Relaxed structures: Cu2ZnSnS4

In Cu2ZnSnS4, a fraction x of the S atoms was replaced by Se. Every composition used one cell of 16 atoms with 8 of these sites, and the atoms and the lattice relaxed.

Cu2ZnSnS4 (Pmn21), relaxed in r2SCAN0:
{"group": "Pmn2_1", "cell": {"a": 7.609, "b": 6.638, "c": 6.305}, "sites": [["Cu", "4b", 0.2496, 0.1697, 0.4985], ["S", "2a", 0, 0.3308, 0.6221], ["S", "2a", 0, 0.6745, 0.1323], ["S", "4b", 0.2454, 0.8415, 0.632], ["Sn", "2a", 0, 0.335, 0.0036], ["Zn", "2a", 0, 0.6643, 0.5043]]}

Cu4Zn2Sn2SeS7 (Pm), relaxed in PBEsol:
{"group": "Pm", "cell": {"a": 6.301, "b": 7.601, "c": 6.609, "beta": 90.04}, "sites": [["Cu", "2c", 0.0074, 0.265, 0.1602], ["Cu", "2c", 0.5011, 0.2501, 0.8318], ["S", "1a", 0.3869, 0, 0.6776], ["S", "1b", 0.3697, 0.5, 0.6867], ["S", "1b", 0.8881, 0.5, 0.3315], ["S", "2c", 0.3634, 0.2442, 0.1522], ["S", "2c", 0.8612, 0.2611, 0.8467], ["Se", "1a", 0.8671, 0, 0.3083], ["Sn", "1a", 0.9972, 0, 0.6722], ["Sn", "1b", 0.4987, 0.5, 0.3379], ["Zn", "1a", 0.4802, 0, 0.3376], ["Zn", "1b", 0.9993, 0.5, 0.6665]]}

Cu4Zn2Sn2SeS7 (Pm), relaxed in r2SCAN0:
{"group": "Pm", "cell": {"a": 6.347, "b": 7.641, "c": 6.688, "beta": 90.07}, "sites": [["Cu", "2c", 0.4977, 0.2505, 0.831], ["Cu", "2c", 0.9925, 0.2645, 0.1618], ["S", "1a", 0.6233, 0, 0.6741], ["S", "1b", 0.123, 0.5, 0.3347], ["S", "1b", 0.6319, 0.5, 0.6738], ["S", "2c", 0.1325, 0.2569, 0.8419], ["S", "2c", 0.6312, 0.248, 0.1583], ["Se", "1a", 0.1334, 0, 0.3193], ["Sn", "1a", 0.0033, 0, 0.6722], ["Sn", "1b", 0.5023, 0.5, 0.3364], ["Zn", "1a", 0.5193, 0, 0.3392], ["Zn", "1b", 0.0026, 0.5, 0.6643]]}

Cu2ZnSnSe2S2 (Pmn21), relaxed in PBEsol:
{"group": "Pmn2_1", "cell": {"a": 7.724, "b": 6.749, "c": 6.438}, "sites": [["Cu", "4b", 0.2491, 0.152, 0.4876], ["S", "4b", 0.2432, 0.8494, 0.6383], ["Se", "2a", 0, 0.3264, 0.6107], ["Se", "2a", 0, 0.6926, 0.1347], ["Sn", "2a", 0, 0.3321, 0.0103], ["Zn", "2a", 0, 0.6765, 0.516]]}

Cu2ZnSnSe2S2 (Pmn21), relaxed in r2SCAN0:
{"group": "Pmn2_1", "cell": {"a": 7.743, "b": 6.817, "c": 6.489}, "sites": [["Cu", "4b", 0.2495, 0.1534, 0.4871], ["S", "4b", 0.2473, 0.8432, 0.6328], ["Se", "2a", 0, 0.3285, 0.6209], ["Se", "2a", 0, 0.681, 0.1362], ["Sn", "2a", 0, 0.3321, 0.0102], ["Zn", "2a", 0, 0.6729, 0.5162]]}

Cu4Zn2Sn2Se7S (P1), relaxed in PBEsol:
16
Lattice="7.9129 0.0007 -0.0021 0.0006 6.8611 0.0026 -0.0017 0.0025 6.546" pbc="T T T"
Sn 0.034 2.297 0.032
Zn 3.89 2.264 0.049
Cu 5.936 5.663 0.026
Cu 1.994 5.846 0.037
Se 3.927 4.617 0.725
Se 5.858 1.033 0.909
S 2.031 1.077 0.872
Se 0.04 4.733 0.872
Cu 1.977 1.15 3.109
Cu 5.931 1.167 3.283
Zn 0.018 4.55 3.319
Sn 3.958 4.535 3.311
Se 0.024 2.21 3.986
Se 3.922 2.104 4.137
Se 6.019 5.81 4.196
Se 1.915 5.85 4.183

Cu4Zn2Sn2Se7S (P1), relaxed in r2SCAN0:
16
Lattice="7.9305 0.0005 -0.003 0.0005 6.9314 0.0028 -0.0025 0.0027 6.5884" pbc="T T T"
Sn 0.032 2.31 0.034
Cu 5.953 5.712 0.016
Cu 1.995 5.89 0.029
Zn 3.906 2.303 0.052
S 2.003 1.127 0.842
Se 3.939 4.64 0.794
Se 5.906 1.076 0.88
Se 0.038 4.69 0.885
Cu 1.985 1.172 3.133
Cu 5.943 1.184 3.299
Zn 0.013 4.584 3.346
Sn 3.962 4.595 3.333
Se 0.023 2.259 4.083
Se 3.934 2.213 4.169
Se 6.001 5.837 4.186
Se 1.941 5.876 4.175

Cu2ZnSnSe4 (Pmn21), relaxed in PBEsol:
{"group": "Pmn2_1", "cell": {"a": 7.975, "b": 6.901, "c": 6.582}, "sites": [["Cu", "4b", 0.2498, 0.1696, 0.4992], ["Se", "2a", 0, 0.3246, 0.6095], ["Se", "2a", 0, 0.6909, 0.132], ["Se", "4b", 0.2406, 0.8477, 0.6378], ["Sn", "2a", 0, 0.3383, 0.0035], ["Zn", "2a", 0, 0.6635, 0.5044]]}

Cu2ZnSnSe4 (Pmn21), relaxed in r2SCAN0:
{"group": "Pmn2_1", "cell": {"a": 7.992, "b": 6.972, "c": 6.622}, "sites": [["Cu", "4b", 0.2499, 0.829, 0.9984], ["Se", "2a", 0, 0.3285, 0.6198], ["Se", "2a", 0, 0.6777, 0.1327], ["Se", "4b", 0.2443, 0.8431, 0.6325], ["Sn", "2a", 0, 0.3362, 0.0039], ["Zn", "2a", 0, 0.6619, 0.5051]]}
